Relaxed structures: C12H4Br4O2

Hydrostatic pressure was applied to C12H4Br4O2. The atoms and the lattice relaxed at each pressure.

C12H4Br4O2 (P21/c), relaxed in r2SCAN+D3(BJ):
{"group": "P2_1/c", "cell": {"a": 4.882, "b": 10.59, "c": 12.619, "beta": 103.59}, "sites": [["Br", "4e", 0.0547, 0.1114, 0.6447], ["Br", "4e", 0.3974, 0.1491, 0.4039], ["C", "4e", 0.0233, 0.0334, 0.8547], ["C", "4e", 0.0572, 0.5416, 0.5433], ["C", "4e", 0.0727, 0.6177, 0.7259], ["C", "4e", 0.2541, 0.6384, 0.5314], ["C", "4e", 0.2687, 0.7202, 0.7173], ["C", "4e", 0.3536, 0.7212, 0.613], ["H", "4e", 0.1654, 0.5397, 0.3412], ["H", "4e", 0.3194, 0.6491, 0.4559], ["O", "4e", 0.3531, 0.702, 0.2894]]}

C12H4Br4O2 (P21/c), relaxed in rVV10:
{"group": "P2_1/c", "cell": {"a": 4.806, "b": 10.617, "c": 12.626, "beta": 102.76}, "sites": [["Br", "4e", 0.0605, 0.1112, 0.6416], ["Br", "4e", 0.3907, 0.1447, 0.4059], ["C", "4e", 0.0264, 0.0339, 0.8541], ["C", "4e", 0.0571, 0.542, 0.5431], ["C", "4e", 0.0707, 0.6183, 0.7266], ["C", "4e", 0.2565, 0.6397, 0.5304], ["C", "4e", 0.27, 0.7211, 0.7172], ["C", "4e", 0.3562, 0.7229, 0.612], ["H", "4e", 0.1709, 0.5398, 0.3399], ["H", "4e", 0.3231, 0.6509, 0.4541], ["O", "4e", 0.3574, 0.7009, 0.29]]}

C12H4Br4O2 (P21/c), relaxed in HSE06+D3(BJ):
{"group": "P2_1/c", "cell": {"a": 4.906, "b": 10.552, "c": 12.612, "beta": 103.23}, "sites": [["Br", "4e", 0.0531, 0.109, 0.6449], ["Br", "4e", 0.4028, 0.1494, 0.4045], ["C", "4e", 0.0235, 0.0327, 0.8547], ["C", "4e", 0.0563, 0.5411, 0.5428], ["C", "4e", 0.0713, 0.6163, 0.7258], ["C", "4e", 0.2517, 0.6388, 0.5311], ["C", "4e", 0.2668, 0.7189, 0.7168], ["C", "4e", 0.3509, 0.7211, 0.6122], ["H", "4e", 0.1645, 0.5409, 0.3411], ["H", "4e", 0.3163, 0.65, 0.4553], ["O", "4e", 0.3513, 0.7043, 0.2887]]}

C12H4Br4O2 (P21/c), at 2 GPa, relaxed in r2SCAN+D3(BJ):
{"group": "P2_1/c", "cell": {"a": 4.594, "b": 10.436, "c": 12.324, "beta": 104.29}, "sites": [["Br", "4e", 0.0557, 0.1188, 0.6386], ["Br", "4e", 0.3707, 0.1408, 0.4051], ["C", "4e", 0.0207, 0.0353, 0.8516], ["C", "4e", 0.063, 0.5421, 0.5442], ["C", "4e", 0.0806, 0.6224, 0.7299], ["C", "4e", 0.2724, 0.6392, 0.5314], ["C", "4e", 0.2842, 0.7269, 0.7195], ["C", "4e", 0.374, 0.7257, 0.6135], ["H", "4e", 0.1704, 0.5389, 0.3372], ["H", "4e", 0.3427, 0.6481, 0.4544], ["O", "4e", 0.3732, 0.6918, 0.2919]]}

C12H4Br4O2 (P21/c), at 2 GPa, relaxed in rVV10:
{"group": "P2_1/c", "cell": {"a": 4.542, "b": 10.479, "c": 12.385, "beta": 103.45}, "sites": [["Br", "4e", 0.0603, 0.1188, 0.6369], ["Br", "4e", 0.3665, 0.1368, 0.4075], ["C", "4e", 0.0215, 0.0354, 0.8512], ["C", "4e", 0.063, 0.5425, 0.5439], ["C", "4e", 0.0799, 0.6229, 0.7298], ["C", "4e", 0.2731, 0.6407, 0.5299], ["C", "4e", 0.2853, 0.7277, 0.7184], ["C", "4e", 0.3751, 0.7272, 0.6118], ["H", "4e", 0.1722, 0.5393, 0.336], ["H", "4e", 0.3438, 0.6502, 0.4523], ["O", "4e", 0.3777, 0.6909, 0.2911]]}

C12H4Br4O2 (P21/c), at 2 GPa, relaxed in HSE06+D3(BJ):
{"group": "P2_1/c", "cell": {"a": 4.585, "b": 10.415, "c": 12.308, "beta": 103.76}, "sites": [["Br", "4e", 0.056, 0.1163, 0.6385], ["Br", "4e", 0.3743, 0.1407, 0.4059], ["C", "4e", 0.0218, 0.0345, 0.8515], ["C", "4e", 0.0617, 0.5418, 0.5436], ["C", "4e", 0.0778, 0.621, 0.7298], ["C", "4e", 0.2698, 0.6401, 0.5305], ["C", "4e", 0.2816, 0.7256, 0.7188], ["C", "4e", 0.3714, 0.7259, 0.6122], ["H", "4e", 0.1706, 0.5402, 0.3369], ["H", "4e", 0.3395, 0.6496, 0.4531], ["O", "4e", 0.3703, 0.694, 0.2908]]}

C12H4Br4O2 (P21/c), at 4 GPa, relaxed in r2SCAN+D3(BJ):
{"group": "P2_1/c", "cell": {"a": 4.434, "b": 10.333, "c": 12.16, "beta": 104.78}, "sites": [["Br", "4e", 0.0538, 0.123, 0.6352], ["Br", "4e", 0.3551, 0.1358, 0.406], ["C", "4e", 0.0153, 0.0357, 0.8493], ["C", "4e", 0.0677, 0.5422, 0.5448], ["C", "4e", 0.0884, 0.625, 0.7324], ["C", "4e", 0.2843, 0.6395, 0.5312], ["C", "4e", 0.295, 0.731, 0.7205], ["C", "4e", 0.3872, 0.7281, 0.6135], ["H", "4e", 0.1683, 0.5394, 0.3342], ["H", "4e", 0.357, 0.6472, 0.4534], ["O", "4e", 0.3866, 0.685, 0.2926]]}

C12H4Br4O2 (P21/c), at 4 GPa, relaxed in rVV10:
{"group": "P2_1/c", "cell": {"a": 4.407, "b": 10.368, "c": 12.218, "beta": 104.19}, "sites": [["Br", "4e", 0.0567, 0.1241, 0.6337], ["Br", "4e", 0.3496, 0.1328, 0.4078], ["C", "4e", 0.0145, 0.0361, 0.8489], ["C", "4e", 0.0684, 0.5424, 0.5446], ["C", "4e", 0.0894, 0.6259, 0.7324], ["C", "4e", 0.2861, 0.6403, 0.5303], ["C", "4e", 0.297, 0.732, 0.7197], ["C", "4e", 0.3894, 0.7292, 0.6124], ["H", "4e", 0.1685, 0.5395, 0.3329], ["H", "4e", 0.3598, 0.6481, 0.452], ["O", "4e", 0.3915, 0.6833, 0.2919]]}

C12H4Br4O2 (P21/c), at 4 GPa, relaxed in HSE06+D3(BJ):
{"group": "P2_1/c", "cell": {"a": 4.431, "b": 10.286, "c": 12.128, "beta": 104.39}, "sites": [["Br", "4e", 0.0531, 0.1222, 0.6349], ["Br", "4e", 0.3556, 0.1358, 0.4068], ["C", "4e", 0.015, 0.0353, 0.849], ["C", "4e", 0.0675, 0.5418, 0.5444], ["C", "4e", 0.0876, 0.6243, 0.7325], ["C", "4e", 0.2841, 0.6398, 0.5306], ["C", "4e", 0.2946, 0.7305, 0.72], ["C", "4e", 0.3874, 0.7282, 0.6125], ["H", "4e", 0.1676, 0.5403, 0.3336], ["H", "4e", 0.3564, 0.6476, 0.4523], ["O", "4e", 0.3856, 0.6859, 0.2915]]}

C12H4Br4O2 (P21/c), at 6 GPa, relaxed in r2SCAN+D3(BJ):
{"group": "P2_1/c", "cell": {"a": 4.278, "b": 10.325, "c": 12.066, "beta": 104.93}, "sites": [["Br", "4e", 0.0558, 0.1233, 0.6332], ["Br", "4e", 0.3481, 0.1317, 0.4066], ["C", "4e", 0.013, 0.0353, 0.8481], ["C", "4e", 0.0697, 0.5425, 0.5449], ["C", "4e", 0.0908, 0.6256, 0.7337], ["C", "4e", 0.2887, 0.6411, 0.5303], ["C", "4e", 0.2987, 0.7329, 0.7207], ["C", "4e", 0.3918, 0.7304, 0.6128], ["H", "4e", 0.168, 0.5409, 0.3322], ["H", "4e", 0.363, 0.6492, 0.4518], ["O", "4e", 0.3932, 0.6823, 0.2927]]}

C12H4Br4O2 (P21/c), at 6 GPa, relaxed in rVV10:
{"group": "P2_1/c", "cell": {"a": 4.247, "b": 10.381, "c": 12.141, "beta": 104.37}, "sites": [["Br", "4e", 0.0575, 0.1246, 0.6322], ["Br", "4e", 0.3432, 0.129, 0.4087], ["C", "4e", 0.011, 0.0354, 0.8477], ["C", "4e", 0.0706, 0.5426, 0.5446], ["C", "4e", 0.0927, 0.6264, 0.7333], ["C", "4e", 0.2902, 0.6419, 0.5289], ["C", "4e", 0.3009, 0.7337, 0.7192], ["C", "4e", 0.3941, 0.7312, 0.6112], ["H", "4e", 0.1661, 0.5413, 0.3309], ["H", "4e", 0.3648, 0.65, 0.45], ["O", "4e", 0.3979, 0.6808, 0.2913]]}

C12H4Br4O2 (P21/c), at 6 GPa, relaxed in HSE06+D3(BJ):
{"group": "P2_1/c", "cell": {"a": 4.26, "b": 10.298, "c": 12.036, "beta": 104.53}, "sites": [["Br", "4e", 0.0542, 0.1225, 0.6329], ["Br", "4e", 0.3479, 0.1317, 0.408], ["C", "4e", 0.0117, 0.0347, 0.8476], ["C", "4e", 0.0697, 0.5421, 0.5444], ["C", "4e", 0.0907, 0.6249, 0.7337], ["C", "4e", 0.2883, 0.6416, 0.5291], ["C", "4e", 0.2986, 0.7324, 0.7197], ["C", "4e", 0.3924, 0.7306, 0.6113], ["H", "4e", 0.1657, 0.5421, 0.3313], ["H", "4e", 0.3617, 0.6499, 0.4501], ["O", "4e", 0.392, 0.683, 0.2911]]}
